Ba2SnTi3O9 (P4/mmm)

Ba2SnTi3O9 was derived from Ba2SrTi3O9 (P4/mmm; itself made from BaTiO3 by substitution) by replacing Sr by Sn.

Method
Structure relaxed by PBEsol in a DFT program. Also run on that structure: the hybrid B3LYP. Relaxed separately: the machine-learned potential MACE-MPA-0+D3(BJ).

Computing times, on virtual CPUs of a shared Intel Xeon (Granite Rapids) server
Method | k-points | One run
PBEsol | 6×6×2 | 15 s on 1 CPU
B3LYP | 4×4×1 | 1.8 min on 1 CPU
MACE-MPA-0+D3(BJ) | n/a | 1 s on 1 CPU
One run is the wall time to compute the 15-atom cell from scratch, at fixed geometry with those k-points, plus any analysis of its bands, orbitals and charges, which differs between methods.

A machine-learned potential finds that this structure, once disturbed, distorts and gains at least 36 meV per atom.

Structure
{"space_group": "P4/mmm (No. 123)", "abc_angstrom": [3.949, 3.949, 11.827], "angles": [90, 90, 90], "sites": [["O", "4i", 0, 0.5, 0.3377], ["O", "2g", 0, 0, 0.1682], ["O", "2f", 0, 0.5, 0], ["O", "1b", 0, 0, 0.5], ["Ti", "2g", 0, 0, 0.3371], ["Ti", "1a", 0, 0, 0], ["Sn", "1d", 0.5, 0.5, 0.5], ["Ba", "2h", 0.5, 0.5, 0.1687]]}

Stability
At 0 K, PBEsol finds it unstable, with imaginary vibration at the zone centre (down to 175i cm⁻¹).

Properties
Property | Method and value
Band gap (eV) | PBEsol gives 1.38, B3LYP gives 2.88
Formation energy (eV/atom) | PBEsol gives −2.907, MACE-MPA-0+D3(BJ) gives −3.019
Volume per atom (Å³) | PBEsol gives 12.30, MACE-MPA-0+D3(BJ) gives 12.64
Harmonic-mean electron mass (m_e) | PBEsol gives 0.596
Harmonic-mean hole mass (m_e) | PBEsol gives 1.19

In PBEsol the gap is indirect; the valence edge is mainly O p and Sn s; the conduction edge is mainly Ti d.